Relaxed structures: Sr3Ti2O7

In Sr3Ti2O7, one Ti atom in 4 was replaced by Co or Ni. All runs used one cell of 24 atoms, in which the atoms and the lattice relaxed.

Sr3Ti2O7 (I4/mmm), relaxed in GAM (VASP):
{"group": "I4/mmm", "cell": {"a": 3.955, "c": 20.593}, "sites": [["O", "2b", 0, 0, 0.5], ["O", "4e", 0, 0, 0.3063], ["O", "8g", 0, 0.5, 0.0965], ["Sr", "2a", 0, 0, 0], ["Sr", "4e", 0, 0, 0.1844], ["Ti", "4e", 0, 0, 0.4021]]}

Co substituting for Ti in Sr3Ti2O7 (I4/mmm), 1 in 4, spin-polarized, relaxed in r2SCAN (VASP):
24
Lattice="-3.8736 3.8736 0 -3.8736 -3.8736 0 1.9368 1.9368 10.1201" pbc="T T T"
O -3.869 -1.939 1.936
O -5.813 0.005 1.936
O -1.934 -0.005 1.936
O -3.878 1.939 1.936
Ti -1.937 -1.937 1.974
Ti -1.937 1.937 1.962
Sr -3.874 0 3.739
Sr 0 0 3.759
O -1.937 -1.937 3.916
O -1.937 1.937 3.93
O -3.874 0 6.198
O 0 0 6.28
Sr -1.937 -1.937 6.44
Sr -1.937 1.937 6.437
Ti -3.874 0 8.144
O -1.91 -0.001 8.179
Co 0 0 8.163
O 0.001 1.91 8.179
O -3.874 1.964 8.179
O -1.964 3.874 8.179
O 0 0 10.039
Sr -1.937 -1.937 10.062
O -3.874 0 10.118
Sr -1.937 1.937 10.059

Co substituting for Ti in Sr3Ti2O7 (I4/mmm), 1 in 4, spin-polarized, relaxed in PBEsol (GPAW):
24
Lattice="-3.8506 3.8506 0 -3.851 -3.851 0 1.9255 1.9255 10.0885" pbc="T T T"
O -3.85 -1.928 1.934
O -5.778 0 1.934
O -1.923 -0.001 1.934
O -3.851 1.927 1.934
Ti -1.925 -1.925 1.951
Ti -1.925 1.925 1.971
Sr -3.851 0 3.725
Sr 0 0 3.748
O -1.925 -1.925 3.908
O -1.925 1.925 3.93
O -3.851 0 6.175
O 0 0 6.231
Sr -1.925 -1.925 6.399
Sr -1.925 1.925 6.404
Ti -3.851 0 8.119
Co 0 0 8.131
O -1.89 -0.001 8.151
O 0.001 1.89 8.151
O -3.851 1.961 8.151
O -1.961 3.851 8.151
Sr -1.925 -1.925 10.049
O 0 0 10.032
Sr -1.925 1.925 10.046
O -3.851 0 10.078

Co substituting for Ti in Sr3Ti2O7 (I4/mmm), 1 in 4, spin-polarized, relaxed in GAM (VASP):
24
Lattice="-3.9245 3.9245 0 -3.924 -3.924 0 1.962 1.962 10.2828" pbc="T T T"
O -1.962 1.962 0.011
O -3.917 -1.963 1.98
Ti -1.962 -1.962 2.037
O -5.888 0.007 1.98
O -1.961 -0.006 1.98
O -3.931 1.964 1.98
Ti -1.962 1.962 1.989
Sr -3.924 0 3.798
Sr 0 0 3.817
O -1.962 -1.962 3.98
O -1.962 1.962 3.987
O -3.924 0 6.296
O 0 0 6.336
Sr -1.962 -1.962 6.53
Sr -1.962 1.962 6.517
Ti -3.924 0 8.258
O -1.95 -0.001 8.302
Co 0 0 8.298
O -3.925 1.974 8.302
O 0.001 1.95 8.302
O -1.974 3.925 8.302
Sr -1.962 -1.962 10.238
O 0 0 10.221
Sr -1.962 1.962 10.233

Ni substituting for Ti in Sr3Ti2O7 (I4/mmm), 1 in 4, relaxed in r2SCAN (VASP):
24
Lattice="-3.8656 3.8656 0 -3.8659 -3.8659 0 1.933 1.933 10.1506" pbc="T T T"
O -3.866 -1.935 1.946
O -5.8 -0.001 1.946
O -1.931 0.001 1.946
O -3.865 1.934 1.946
Ti -1.933 -1.933 1.954
Ti -1.933 1.933 1.982
Sr -3.866 0 3.751
Sr 0 0 3.772
O -1.933 -1.933 3.92
O -1.933 1.933 3.943
O -3.866 0 6.232
O 0 0 6.267
Sr -1.933 -1.933 6.437
Sr -1.933 1.933 6.441
Ti -3.866 0 8.174
O -1.893 -0.001 8.204
Ni 0 0 8.184
O 0.001 1.893 8.204
O -3.866 1.972 8.204
O -1.972 3.866 8.204
Sr -1.933 -1.933 10.109
O -3.866 0 10.133
O 0 0 10.102
Sr -1.933 1.933 10.107

Ni substituting for Ti in Sr3Ti2O7 (I4/mmm), 1 in 4, relaxed in PBEsol (GPAW):
24
Lattice="-3.8491 3.8491 0 -3.8495 -3.8495 0 1.9248 1.9248 10.0882" pbc="T T T"
O -3.85 -1.927 1.936
Ti -1.925 -1.925 1.944
O -5.776 -0.001 1.936
O -1.923 0.001 1.936
O -3.849 1.926 1.936
Ti -1.925 1.925 1.976
Sr -3.849 0 3.724
Sr 0 0 3.751
O -1.925 -1.925 3.904
O -1.925 1.925 3.931
O -3.849 0 6.18
O 0 0 6.217
Sr -1.925 -1.925 6.396
Sr -1.925 1.925 6.401
Ti -3.849 0 8.118
Ni 0 0 8.13
O -1.885 -0.001 8.153
O 0.001 1.885 8.153
O -3.85 1.964 8.153
O -1.964 3.85 8.153
Sr -1.925 -1.925 10.049
O 0 0 10.039
Sr -1.925 1.925 10.047
O -3.849 0 10.073

Ni substituting for Ti in Sr3Ti2O7 (I4/mmm), 1 in 4, relaxed in GAM (VASP):
24
Lattice="-3.927 3.927 0 -3.9269 -3.9269 0 1.9635 1.9635 10.28" pbc="T T T"
O -3.927 -1.965 1.985
Ti -1.963 -1.963 2.006
O -5.892 0 1.985
O -1.962 0 1.985
O -3.927 1.965 1.985
Ti -1.964 1.964 2.009
Sr -3.927 0 3.798
Sr 0 0 3.813
O -1.963 -1.963 3.974
O -1.964 1.964 3.991
O -3.927 0 6.3
O 0 0 6.307
Sr -1.963 -1.963 6.521
Sr -1.964 1.964 6.517
Ti -3.927 0 8.262
O -1.95 -0.001 8.301
Ni 0 0 8.278
O -3.928 1.977 8.301
O 0.001 1.95 8.301
O -1.977 3.928 8.301
Sr -1.963 -1.963 10.234
Sr -1.964 1.964 10.231
O -3.927 0 10.276
O 0 0 10.256
